Relaxed structures: SnSe

Biaxial strain was applied to a sheet of SnSe in its plane. Positive strain is tensile. Only the atoms relaxed in the strained cells.

A sheet of SnSe, relaxed in PBE (GPAW):
4
Lattice="4.2857 0 0 0 4.3895 0 0 0 16.0406" pbc="T T F"
Sn 1.071 4 6.644
Se 3.214 2.036 6.686
Sn 3.214 1.805 9.397
Se 1.071 4.23 9.355

A sheet of SnSe, relaxed in r2SCAN (VASP):
4
Lattice="4.1661 0 0 0 4.5953 0 0 0 16.0406" pbc="T T F"
Sn 1.042 4.091 6.563
Se 3.125 2.228 6.812
Se 1.042 4.525 9.229
Sn 3.125 1.793 9.478

A sheet of SnSe, +1.2% biaxial strain in its plane, relaxed in PBE (GPAW):
4
Lattice="4.3385 0 0 0 4.441 0 0 0 16.0406" pbc="T T F"
Sn 1.085 4.019 6.646
Se 3.254 2.088 6.692
Se 1.085 4.308 9.348
Sn 3.254 1.798 9.394

A sheet of SnSe, +1.2% biaxial strain in its plane, relaxed in r2SCAN (VASP):
4
Lattice="4.2154 0 0 0 4.6517 0 0 0 16.0406" pbc="T T F"
Sn 1.054 4.121 6.573
Se 3.162 2.275 6.812
Se 1.054 4.601 9.229
Sn 3.162 1.795 9.468

A sheet of SnSe, +1.2% biaxial strain in its plane, relaxed in LDA (CP2K):
4
Lattice="4.2465 0 0 0 4.2792 0 0 0 16.0406" pbc="T T F"
Se 3.185 1.971 6.701
Sn 1.062 3.913 6.686
Se 1.062 4.11 9.339
Sn 3.185 1.773 9.354

A sheet of SnSe, +2.4% biaxial strain in its plane, relaxed in PBE (GPAW):
4
Lattice="4.39 0 0 0 4.4937 0 0 0 16.0406" pbc="T T F"
Sn 1.097 4.04 6.648
Se 3.292 2.138 6.7
Se 1.097 4.385 9.34
Sn 3.292 1.793 9.392

A sheet of SnSe, +2.4% biaxial strain in its plane, relaxed in r2SCAN (VASP):
4
Lattice="4.2653 0 0 0 4.7068 0 0 0 16.0406" pbc="T T F"
Sn 1.066 4.152 6.583
Se 3.199 2.32 6.813
Se 1.066 4.673 9.228
Sn 3.199 1.799 9.458

A sheet of SnSe, +2.4% biaxial strain in its plane, relaxed in LDA (CP2K):
4
Lattice="4.2968 0 0 0 4.3299 0 0 0 16.0406" pbc="T T F"
Se 3.223 2.022 6.707
Sn 1.074 3.932 6.688
Se 1.074 4.187 9.333
Sn 3.223 1.767 9.352

A sheet of SnSe, +4.8% biaxial strain in its plane, relaxed in PBE (GPAW):
4
Lattice="4.4929 0 0 0 4.599 0 0 0 16.0406" pbc="T T F"
Se 3.37 2.238 6.72
Sn 1.123 4.086 6.651
Se 1.123 4.538 9.321
Sn 3.37 1.786 9.389

A sheet of SnSe, +4.8% biaxial strain in its plane, relaxed in r2SCAN (VASP):
4
Lattice="4.3653 0 0 0 4.8171 0 0 0 16.0406" pbc="T T F"
Sn 1.091 4.211 6.595
Se 3.274 2.412 6.825
Se 1.091 0.004 9.216
Sn 3.274 1.803 9.445

A sheet of SnSe, +4.8% biaxial strain in its plane, relaxed in LDA (CP2K):
4
Lattice="4.3975 0 0 0 4.4314 0 0 0 16.0406" pbc="T T F"
Se 3.298 2.118 6.723
Sn 1.099 3.975 6.691
Sn 3.298 1.759 9.35
Se 1.099 4.334 9.317
